Relaxed structures: Ti5Cu

Films of Ti5Cu with (100) faces were cut to different thicknesses. Each has the bulk's composition, and bare surfaces. The in-plane lattice was held at the bulk's, and all atoms relaxed.

The (100) surface of Ti5Cu (Cmmm), 4.0 Å film, relaxed in r2SCAN:
12
Lattice="11.9775 0 0 0 4.0255 0 0 0 14.9925" pbc="T T F"
Ti 5.989 0 6.344
Ti 3.853 2.013 6.515
Ti 8.125 2.013 6.515
Ti 1.792 0 6.709
Ti 10.185 0 6.709
Cu 0 2.013 7.009
Cu 5.989 2.013 7.983
Ti 4.197 0 8.283
Ti 7.781 0 8.283
Ti 2.136 2.013 8.478
Ti 9.842 2.013 8.478
Ti 0 0 8.648

The (100) surface of Ti5Cu (Cmmm), 4.0 Å film, relaxed in PBEsol:
12
Lattice="11.8934 0 0 0 3.9636 0 0 0 14.9925" pbc="T T F"
Ti 5.947 0 6.389
Ti 3.822 1.982 6.522
Ti 8.071 1.982 6.522
Ti 1.786 0 6.686
Ti 10.108 0 6.686
Cu 0 1.982 6.968
Cu 5.947 1.982 8.025
Ti 4.161 0 8.307
Ti 7.733 0 8.307
Ti 2.124 1.982 8.471
Ti 9.769 1.982 8.471
Ti 0 0 8.603

The (100) surface of Ti5Cu (Cmmm), 6.0 Å film, relaxed in r2SCAN:
18
Lattice="11.9775 0 0 0 4.0255 0 0 0 16.985" pbc="T T F"
Ti 5.989 0 6.281
Ti 1.968 0 6.592
Ti 10.009 0 6.592
Ti 4.105 2.013 6.643
Ti 7.872 2.013 6.643
Cu 0 2.013 6.814
Ti 0 0 8.493
Ti 4.128 0 8.493
Ti 7.849 0 8.493
Ti 2.127 2.013 8.493
Cu 5.989 2.013 8.493
Ti 9.851 2.013 8.493
Cu 0 2.013 10.171
Ti 4.105 2.013 10.342
Ti 7.872 2.013 10.342
Ti 1.968 0 10.393
Ti 10.009 0 10.393
Ti 5.989 0 10.704

The (100) surface of Ti5Cu (Cmmm), 6.0 Å film, relaxed in PBEsol:
18
Lattice="11.8934 0 0 0 3.9636 0 0 0 16.985" pbc="T T F"
Ti 5.947 0 6.336
Ti 1.945 0 6.594
Ti 9.948 0 6.594
Ti 4.051 1.982 6.651
Ti 7.842 1.982 6.651
Cu 0 1.982 6.8
Ti 0 0 8.493
Ti 4.096 0 8.493
Ti 7.797 0 8.493
Ti 2.102 1.982 8.493
Cu 5.947 1.982 8.493
Ti 9.791 1.982 8.493
Cu 0 1.982 10.185
Ti 4.051 1.982 10.334
Ti 7.842 1.982 10.334
Ti 1.945 0 10.391
Ti 9.948 0 10.391
Ti 5.947 0 10.649

The (100) surface of Ti5Cu (Cmmm), 8.0 Å film, relaxed in r2SCAN:
24
Lattice="11.9775 0 0 0 4.0255 0 0 0 18.9775" pbc="T T F"
Ti 1.912 0 6.496
Ti 10.066 0 6.496
Ti 5.989 0 6.596
Ti 4.054 2.013 6.646
Ti 7.924 2.013 6.646
Cu 0 2.013 6.676
Ti 0 0 8.382
Ti 1.979 2.013 8.408
Ti 9.999 2.013 8.408
Ti 3.955 0 8.455
Ti 8.022 0 8.455
Cu 5.989 2.013 8.556
Cu 0 2.013 10.421
Ti 2.033 0 10.522
Ti 9.944 0 10.522
Ti 5.989 0 10.596
Ti 4.01 2.013 10.57
Ti 7.967 2.013 10.57
Ti 1.935 2.013 12.332
Cu 5.989 2.013 12.301
Ti 10.042 2.013 12.332
Ti 0 0 12.382
Ti 4.077 0 12.482
Ti 7.9 0 12.482

The (100) surface of Ti5Cu (Cmmm), 8.0 Å film, relaxed in PBEsol:
24
Lattice="11.8934 0 0 0 3.9636 0 0 0 18.9775" pbc="T T F"
Ti 1.905 0 6.503
Ti 9.988 0 6.503
Ti 5.947 0 6.655
Cu 0 1.982 6.677
Ti 4.01 1.982 6.651
Ti 7.883 1.982 6.651
Ti 0 0 8.381
Ti 1.977 1.982 8.41
Ti 9.917 1.982 8.41
Ti 3.943 0 8.47
Ti 7.95 0 8.47
Cu 5.947 1.982 8.583
Cu 0 1.982 10.394
Ti 2.004 0 10.507
Ti 9.89 0 10.507
Ti 5.947 0 10.596
Ti 3.97 1.982 10.567
Ti 7.923 1.982 10.567
Ti 0 0 12.322
Ti 1.937 1.982 12.327
Cu 5.947 1.982 12.301
Ti 9.957 1.982 12.327
Ti 4.041 0 12.474
Ti 7.852 0 12.474
